YAu2In (P63/mmc)

The starting structure is a calculated one from the Open Quantum Materials Database.

How was it computed?
Structure relaxed by r2SCAN in our DFT code. Relaxed separately: PBEsol (our DFT code) and the machine-learned potential MACE-MPA-0.

Computing times, on virtual CPUs of a shared AMD EPYC server
Method | k-points | One run
r2SCAN (our DFT code) | 9×9×4 | 46 s on 1 CPU
r2SCAN (VASP) | 9×9×4 | not given
PBEsol (our DFT code) | 9×9×4 | 32 s on 1 CPU
r2SCAN+SOC (our DFT code) | 9×9×4 | 42 s on 2 CPUs
HSE06 (our DFT code) | 9×9×4 | 2 min on 8 CPUs
MACE-MPA-0 | n/a | under 1 s on 1 CPU
One run is the wall time to compute the 8-atom cell from scratch, at fixed geometry with those k-points, plus any analysis of its bands, orbitals and charges, which differs between methods.

The density of states is a broadened average over interpolated bands, and can be 20% or more from the value at the Fermi level itself.

What does the calculation predict?
Property | r2SCAN | PBEsol | MACE-MPA-0
Formation energy (eV/atom) | −0.781 | −0.729 | −0.702
Volume per atom (Å³) | 21.72 | 21.16 | 22.36
Bulk modulus (GPa) | n/a | 108 | 91
Density of states at E_F (states/eV per atom) | 0.46 | 0.48 | n/a
Shear modulus (GPa) | n/a | 39 | 37
Debye temperature from elasticity (K) | n/a | 220 | 215
Highest phonon at Γ (cm⁻¹) | n/a | 163 | 135

It has no band gap in r2SCAN. It has none in HSE06 either.

What has been measured?
A sample of this composition has been made, with a cell that fits Fm-3m (Besnus et al., 1986).

What is known of its stability?
At 0 K, PBEsol finds no imaginary vibration at the zone centre.

Where are the atoms?
The crystal is hexagonal, P63/mmc (No. 194), with a = 4.719 Å, c = 9.011 Å. Its sites are Y 2c (1/3, 2/3, 1/4); In 2a (0, 0, 0); Au 4f (2/3, 1/3, 0.092).